Relaxed structures: Ga2AlN3

One point defect at a time was put into Ga2AlN3: Al vacancy (site 1 of 2); Ga vacancy (site 3 of 4); N interstitial. The perfect cell has 36 atoms. Its lattice was held, and the atoms relaxed.

Ga2AlN3 (P3m1), relaxed in PBE (VASP):
{"group": "P3m1", "cell": {"a": 3.188, "c": 15.521}, "sites": [["Al", "1a", 0, 0, 0.1629], ["Al", "1b", "1/3", "2/3", 0.0024], ["Ga", "1a", 0, 0, 0.498], ["Ga", "1a", 0, 0, 0.8374], ["Ga", "1b", "1/3", "2/3", 0.3285], ["Ga", "1b", "1/3", "2/3", 0.6677], ["N", "1a", 0, 0, 0.2857], ["N", "1a", 0, 0, 0.6256], ["N", "1a", 0, 0, 0.9654], ["N", "1b", "1/3", "2/3", 0.1253], ["N", "1b", "1/3", "2/3", 0.456], ["N", "1b", "1/3", "2/3", 0.7952]]}

A neutral Al vacancy (site 1 of 2) in Ga2AlN3 (P3m1), 36-atom cell, spin-polarized, relaxed in PBE (VASP):
{"group": "P31m", "cell": {"a": 5.522, "c": 15.521}, "sites": [["Al", "2b", "1/3", "2/3", 0.1665], ["Al", "3c", 0, 0.6642, 0.0001], ["Ga", "1a", 0, 0, 0.4979], ["Ga", "1a", 0, 0, 0.8377], ["Ga", "2b", "1/3", "2/3", 0.4995], ["Ga", "2b", "1/3", "2/3", 0.8354], ["Ga", "3c", 0, 0.6617, 0.3299], ["Ga", "3c", 0, 0.668, 0.6675], ["N", "1a", 0, 0, 0.3025], ["N", "1a", 0, 0, 0.6246], ["N", "1a", 0, 0, 0.9663], ["N", "2b", "1/3", "2/3", 0.2879], ["N", "2b", "1/3", "2/3", 0.6259], ["N", "2b", "1/3", "2/3", 0.9611], ["N", "3c", 0, 0.6139, 0.1197], ["N", "3c", 0, 0.6649, 0.4575], ["N", "3c", 0, 0.6682, 0.7938]]}

A neutral Ga vacancy (site 3 of 4) in Ga2AlN3 (P3m1), 36-atom cell, spin-polarized, relaxed in PBE (VASP):
{"group": "P31m", "cell": {"a": 5.522, "c": 15.521}, "sites": [["Al", "1a", 0, 0, 0.0006], ["Al", "2b", "1/3", "2/3", 0.0033], ["Al", "3c", 0, 0.3321, 0.162], ["Ga", "1a", 0, 0, 0.328], ["Ga", "2b", "1/3", "2/3", 0.3266], ["Ga", "2b", "1/3", "2/3", 0.672], ["Ga", "3c", 0, 0.3333, 0.8383], ["Ga", "3c", 0, 0.3343, 0.4964], ["N", "1a", 0, 0, 0.1244], ["N", "1a", 0, 0, 0.4561], ["N", "1a", 0, 0, 0.8097], ["N", "2b", "1/3", "2/3", 0.126], ["N", "2b", "1/3", "2/3", 0.4532], ["N", "2b", "1/3", "2/3", 0.797], ["N", "3c", 0, 0.3323, 0.2848], ["N", "3c", 0, 0.3364, 0.9673], ["N", "3c", 0, 0.3728, 0.6204]]}

A neutral N interstitial in Ga2AlN3 (P3m1), 36-atom cell, spin-polarized, relaxed in PBE (VASP):
37
Lattice="0 5.5218 0 -4.782 -2.7609 0 0 0 15.5205" pbc="T T T"
Al -3.403 -1.725 0.037
N -1.198 2.523 0.112
Al -1.511 0.674 0.185
Al -4.535 0.958 0.185
N -3.183 3.669 1.917
N -1.514 0.753 2.054
N -4.605 0.921 2.054
Al -1.517 2.708 2.328
Al -3.105 -0.075 2.635
Al -4.684 2.713 2.635
N -1.543 2.723 4.334
N -3.129 -0.058 4.503
N -4.711 2.725 4.503
Ga -4.754 0.861 5.073
Ga -1.536 0.912 5.073
Ga -3.097 3.62 5.108
N -4.761 0.883 7.051
N -1.559 0.907 7.051
N -3.141 3.645 7.074
Ga -3.154 -0.022 7.669
Ga -4.754 2.729 7.669
Ga -1.557 2.731 7.721
N -3.175 -0.008 9.642
N -4.777 2.74 9.642
N -1.583 2.746 9.698
Ga -3.205 -1.84 10.277
Ga -4.755 0.912 10.295
Ga -1.581 0.888 10.295
N -3.247 -1.815 12.237
N -4.766 0.916 12.277
N -1.59 0.895 12.277
Ga -1.628 2.772 12.755
Ga -3.179 0.003 12.953
Ga -0.005 5.499 12.953
N -2.008 2.991 14.62
N -3.107 0.051 14.947
N -0.011 5.413 14.947
